Relaxed structures: CuSbS2

In CuSbS2, a fraction x of the Cu atoms was replaced by Ag. Every composition used one cell of 16 atoms with 4 of these sites, and the atoms and the lattice relaxed.

Cu3AgSb4S8 (Pm), relaxed in PBEsol (VASP):
{"group": "Pm", "cell": {"a": 6.047, "b": 3.785, "c": 14.404, "beta": 90.2}, "sites": [["Ag", "1b", 0.7653, 0.5, 0.3204], ["Cu", "1a", 0.2474, 0, 0.6731], ["Cu", "1a", 0.7446, 0, 0.828], ["Cu", "1b", 0.2356, 0.5, 0.166], ["S", "1a", 0.1138, 0, 0.0946], ["S", "1a", 0.3714, 0, 0.8229], ["S", "1a", 0.6323, 0, 0.4242], ["S", "1a", 0.8731, 0, 0.6813], ["S", "1b", 0.1729, 0.5, 0.324], ["S", "1b", 0.3703, 0.5, 0.6006], ["S", "1b", 0.611, 0.5, 0.1639], ["S", "1b", 0.8706, 0.5, 0.9017], ["Sb", "1a", 0.2287, 0, 0.4453], ["Sb", "1a", 0.717, 0, 0.0501], ["Sb", "1b", 0.2715, 0.5, 0.9389], ["Sb", "1b", 0.7744, 0.5, 0.565]]}

Cu3AgSb4S8 (Pm), relaxed in r2SCAN (VASP):
{"group": "Pm", "cell": {"a": 6.127, "b": 3.81, "c": 14.81, "beta": 90.35}, "sites": [["Ag", "1b", 0.7649, 0.5, 0.3192], ["Cu", "1a", 0.2449, 0, 0.6748], ["Cu", "1a", 0.7437, 0, 0.8256], ["Cu", "1b", 0.2375, 0.5, 0.1675], ["S", "1a", 0.1126, 0, 0.0989], ["S", "1a", 0.3713, 0, 0.8218], ["S", "1a", 0.6313, 0, 0.4236], ["S", "1a", 0.8711, 0, 0.6816], ["S", "1b", 0.1754, 0.5, 0.3233], ["S", "1b", 0.3702, 0.5, 0.6038], ["S", "1b", 0.6121, 0.5, 0.1636], ["S", "1b", 0.8723, 0.5, 0.8986], ["Sb", "1a", 0.2379, 0, 0.439], ["Sb", "1a", 0.7266, 0, 0.0563], ["Sb", "1b", 0.264, 0.5, 0.9313], ["Sb", "1b", 0.7642, 0.5, 0.571]]}

CuAgSb2S4 (Pmn21), relaxed in PBEsol (VASP):
{"group": "Pmn2_1", "cell": {"a": 3.806, "b": 6.102, "c": 14.637}, "sites": [["Ag", "2a", 0, 0.0225, 0.8193], ["Cu", "2a", 0, 0.4876, 0.6677], ["S", "2a", 0, 0.1159, 0.4202], ["S", "2a", 0, 0.4254, 0.8251], ["S", "2a", 0, 0.6358, 0.1003], ["S", "2a", 0, 0.8605, 0.6677], ["Sb", "2a", 0, 0.0312, 0.0562], ["Sb", "2a", 0, 0.5147, 0.4435]]}

CuAg3Sb4S8 (Pm), relaxed in PBEsol (VASP):
{"group": "Pm", "cell": {"a": 6.117, "b": 3.828, "c": 14.969, "beta": 91.6}, "sites": [["Ag", "1a", 0.2533, 0, 0.6743], ["Ag", "1a", 0.7248, 0, 0.8243], ["Ag", "1b", 0.7806, 0.5, 0.3199], ["Cu", "1b", 0.2523, 0.5, 0.1671], ["S", "1a", 0.122, 0, 0.1017], ["S", "1a", 0.3209, 0, 0.8399], ["S", "1a", 0.6468, 0, 0.4162], ["S", "1a", 0.8433, 0, 0.6693], ["S", "1b", 0.1844, 0.5, 0.3182], ["S", "1b", 0.3764, 0.5, 0.5769], ["S", "1b", 0.6241, 0.5, 0.1673], ["S", "1b", 0.8637, 0.5, 0.9243], ["Sb", "1a", 0.2458, 0, 0.4338], ["Sb", "1a", 0.7244, 0, 0.0585], ["Sb", "1b", 0.2617, 0.5, 0.9535], ["Sb", "1b", 0.7754, 0.5, 0.5549]]}

CuAg3Sb4S8 (Pm), relaxed in r2SCAN (VASP):
{"group": "Pm", "cell": {"a": 6.223, "b": 3.857, "c": 15.354, "beta": 91.57}, "sites": [["Ag", "1a", 0.2482, 0, 0.6752], ["Ag", "1a", 0.7267, 0, 0.8231], ["Ag", "1b", 0.7835, 0.5, 0.3184], ["Cu", "1b", 0.2557, 0.5, 0.1688], ["S", "1a", 0.1222, 0, 0.105], ["S", "1a", 0.3202, 0, 0.8398], ["S", "1a", 0.645, 0, 0.4154], ["S", "1a", 0.8363, 0, 0.6683], ["S", "1b", 0.1885, 0.5, 0.318], ["S", "1b", 0.3751, 0.5, 0.5777], ["S", "1b", 0.6259, 0.5, 0.1671], ["S", "1b", 0.8666, 0.5, 0.9236], ["Sb", "1a", 0.2548, 0, 0.4289], ["Sb", "1a", 0.7355, 0, 0.0642], ["Sb", "1b", 0.253, 0.5, 0.948], ["Sb", "1b", 0.7629, 0.5, 0.5584]]}

AgSbS2 (Pnma), relaxed in PBEsol (VASP):
{"group": "Pnma", "cell": {"a": 6.166, "b": 3.851, "c": 15.244}, "sites": [["Ag", "4c", 0.2302, 0.75, 0.325], ["S", "4c", 0.1344, 0.75, 0.9192], ["S", "4c", 0.174, 0.25, 0.6672], ["Sb", "4c", 0.238, 0.75, 0.5559]]}
